Pb5SSe3Te (Cm)

The starting structure is that of PbSe (Fm-3m), with 1/5 of the Se replaced by Te and 1/5 of the Se replaced by S in one ordered arrangement.

Method
HSE06: hybrid DFT (our DFT code), gave the structure
r2SCAN: meta-GGA DFT (our DFT code), relaxed for itself
r2SCAN+SOC: meta-GGA DFT (our DFT code), at the HSE06 geometry

Computing times, on virtual CPUs of a shared AMD EPYC server
Method | k-points | One run
HSE06 (our DFT code) | 6×6×6 | 1.9 min on 12 CPUs
r2SCAN (our DFT code) | 6×6×6 | 3.2 min on 2 CPUs
mBEEF (VASP) | 6×6×6 | not given
r2SCAN+SOC (our DFT code) | 6×6×6 | 2.5 min on 4 CPUs
HISS (our DFT code) | 3×3×3 | 57 s on 2 CPUs
One run is the wall time to compute the 10-atom cell from scratch, at fixed geometry with those k-points, plus any analysis of its bands, orbitals and charges, which differs between methods.

The formation energy's elemental references include the S8 molecule.

Properties
Band gap (eV): HSE06 gives 0.88, r2SCAN gives 0.76, r2SCAN+SOC gives 0.16
Formation energy (eV/atom): HSE06 gives −0.559, r2SCAN gives −0.636
Volume per atom (Å³): HSE06 gives 29.78, r2SCAN gives 29.90

In HSE06 the gap is nearly direct.

Stability
The polar vibrations of monochalcogenides of Ge, Sn or Pb are sensitive to the pseudopotential, the basis and, with a narrow gap or none, the k-mesh. Under one functional, two programs can differ on them by tens of cm⁻¹, and even on whether the cell is stable, so a difference between methods needn't come from the functional. At 0 K, PBEsol in our DFT code finds no imaginary vibration at the zone centre.

Structure
The crystal is monoclinic (Cm). Its primitive cell in JSON:
{"lattice_angstrom": [[0.0, -4.3792, 0.0], [-7.2611, 2.1896, 0.0061], [-1.9725, 2.1896, -9.3647]], "species": ["S", "Se", "Se", "Se", "Te", "Pb", "Pb", "Pb", "Pb", "Pb"], "fractional": [[0.6006, 0.3104, 0.8908], [0.9931, 0.4936, 0.4927], [0.1985, 0.0921, 0.3049], [0.8024, 0.8996, 0.7053], [0.4017, 0.7069, 0.0966], [0.0091, 0.0282, 0.99], [0.1927, 0.5884, 0.7969], [0.4025, 0.1982, 0.6069], [0.6045, 0.7991, 0.41], [0.7947, 0.3835, 0.206]]}